Relaxed structures: CoNiSi4

One point defect at a time was put into CoNiSi4: Si vacancy (10-fold site); Co vacancy; Ni interstitial. The perfect cell has 24 atoms. Its lattice was held, and the atoms relaxed.

A neutral Si vacancy (10-fold site) in CoNiSi4 (R-3m), 24-atom cell, relaxed in PBEsol (VASP):
{"group": "R3m", "cell": {"a": 7.542, "c": 18.487}, "sites": [["Co", "3a", 0, 0, 0.5002], ["Co", "9b", 0.1681, 0.3362, 0.8327], ["Ni", "3a", 0, 0, 0.0001], ["Ni", "9b", 0.0013, 0.5006, 0.0002], ["Si", "3a", 0, 0, 0.1275], ["Si", "3a", 0, 0, 0.3772], ["Si", "3a", 0, 0, 0.6234], ["Si", "9b", 0.0005, 0.5003, 0.376], ["Si", "9b", 0.0025, 0.5012, 0.6226], ["Si", "9b", 0.1674, 0.3348, 0.4608], ["Si", "9b", 0.1676, 0.3351, 0.2071]]}
